Relaxed structures: CaTiF6

In CaTiF6, one F atom in 24 was replaced by O, S or Cl. All runs used one cell of 32 atoms, in which the atoms and the lattice relaxed.

CaTiF6 (Fm-3m), relaxed in PBEsol (GPAW):
{"group": "Fm-3m", "cell": {"a": 8.187}, "sites": [["Ca", "4a", 0, 0, 0], ["F", "24e", 0, 0, 0.2718], ["Ti", "4b", 0, 0, 0.5]]}

O substituting for F in CaTiF6 (Fm-3m), 1 in 24, spin-polarized, relaxed in r2SCAN (VASP):
{"group": "P4mm", "cell": {"a": 8.261, "c": 8.297}, "sites": [["Ca", "1a", 0, 0, 0.9996], ["Ca", "1b", 0.5, 0.5, 0.0056], ["Ca", "2c", 0, 0.5, 0.5], ["F", "1a", 0, 0, 0.2732], ["F", "1a", 0, 0, 0.7259], ["F", "1b", 0.5, 0.5, 0.2711], ["F", "2c", 0, 0.5, 0.2263], ["F", "2c", 0, 0.5, 0.7735], ["F", "4e", 0, 0.227, 0.4996], ["F", "4e", 0, 0.2729, 0], ["F", "4f", 0.2269, 0.5, 0.9998], ["F", "4f", 0.2722, 0.5, 0.5009], ["O", "1b", 0.5, 0.5, 0.7267], ["Ti", "1a", 0, 0, 0.4995], ["Ti", "1b", 0.5, 0.5, 0.4982], ["Ti", "2c", 0, 0.5, 0.9999]]}

O substituting for F in CaTiF6 (Fm-3m), 1 in 24, spin-polarized, relaxed in PBEsol (GPAW):
{"group": "P4mm", "cell": {"a": 8.194, "c": 8.223}, "sites": [["Ca", "1a", 0, 0, 0.9994], ["Ca", "1b", 0.5, 0.5, 0.0053], ["Ca", "2c", 0, 0.5, 0.4999], ["F", "1a", 0, 0, 0.2718], ["F", "1a", 0, 0, 0.7271], ["F", "1b", 0.5, 0.5, 0.2701], ["F", "2c", 0, 0.5, 0.2275], ["F", "2c", 0, 0.5, 0.772], ["F", "4e", 0, 0.2282, 0.4994], ["F", "4e", 0, 0.2718, 0.9999], ["F", "4f", 0.2279, 0.5, 0.9994], ["F", "4f", 0.2711, 0.5, 0.5019], ["O", "1b", 0.5, 0.5, 0.7277], ["Ti", "1a", 0, 0, 0.4994], ["Ti", "1b", 0.5, 0.5, 0.4991], ["Ti", "2c", 0, 0.5, 0.9996]]}

Cl substituting for F in CaTiF6 (Fm-3m), 1 in 24, relaxed in r2SCAN (VASP):
32
Lattice="0.0351 0.2234 -8.084 0.0351 -8.084 0.2234 -8.0637 0.0373 0.0373" pbc="T T T"
F -3.65 -1.568 -8.004
F -4.324 -5.976 -7.853
Ca -3.996 -3.771 -7.891
Ti -3.967 -7.815 -7.815
Ca 0.063 -7.83 -7.83
F -6.236 -3.367 -7.671
F -2.157 -7.464 -7.465
F -0.38 -3.797 -6.199
F -4.324 -7.853 -5.977
F -7.712 0.18 -5.803
F -3.268 -3.757 -5.677
Cl -5.802 -4.822 -4.822
F -1.834 -0.309 -4.367
Ca -0.142 -3.965 -3.966
F -4.453 -2.111 -3.983
F -7.716 -1.745 -3.977
Ti -0.023 0.054 -4.006
Ti -3.868 -3.886 -3.886
Ca -3.996 -7.891 -3.772
F -0.38 -6.198 -3.797
F -3.268 -5.676 -3.757
F -6.236 -7.671 -3.368
F -2.182 -3.324 -3.324
F -0.393 -0.001 -2.176
F -4.453 -3.983 -2.112
F -7.716 -3.976 -1.746
F -3.65 -8.003 -1.569
F -1.834 -4.366 -0.31
F -5.852 -0.292 -0.293
F -0.393 -2.175 -0.002
Ti -0.023 -4.006 0.053
F -7.712 -5.803 0.179

Cl substituting for F in CaTiF6 (Fm-3m), 1 in 24, relaxed in PBEsol (GPAW):
32
Lattice="0.0637 0.3094 -7.9557 0.0637 -7.9557 0.3094 -7.8621 0.0665 0.0665" pbc="T T T"
F -3.407 -1.454 -7.854
F -4.242 -5.785 -7.661
Ca -3.849 -3.615 -7.698
Ti -3.79 -7.598 -7.599
Ca -7.719 -7.546 -7.547
F -6.023 -3.087 -7.403
F -2.026 -7.152 -7.152
F -0.389 -3.663 -6.054
F -4.242 -7.66 -5.785
F -7.392 0.256 -5.679
F -3.134 -3.611 -5.521
Cl -5.656 -4.731 -4.732
F -1.773 -0.328 -4.39
Ca -0.14 -3.855 -3.855
F -4.411 -2.001 -3.873
F -7.42 -1.656 -3.856
Ti 0.002 0.091 -3.936
Ti -3.785 -3.751 -3.751
F -0.389 -6.054 -3.663
Ca -3.849 -7.698 -3.615
F -3.134 -5.521 -3.611
F -2.126 -3.151 -3.151
F -6.023 -7.403 -3.088
F -0.463 0.017 -2.133
F -4.411 -3.873 -2.002
F -7.42 -3.855 -1.657
F -3.407 -7.853 -1.454
F -5.692 -0.375 -0.375
F -1.773 -4.39 -0.328
F -0.463 -2.132 0.017
Ti 0.002 -3.936 0.091
F -7.392 -5.678 0.256
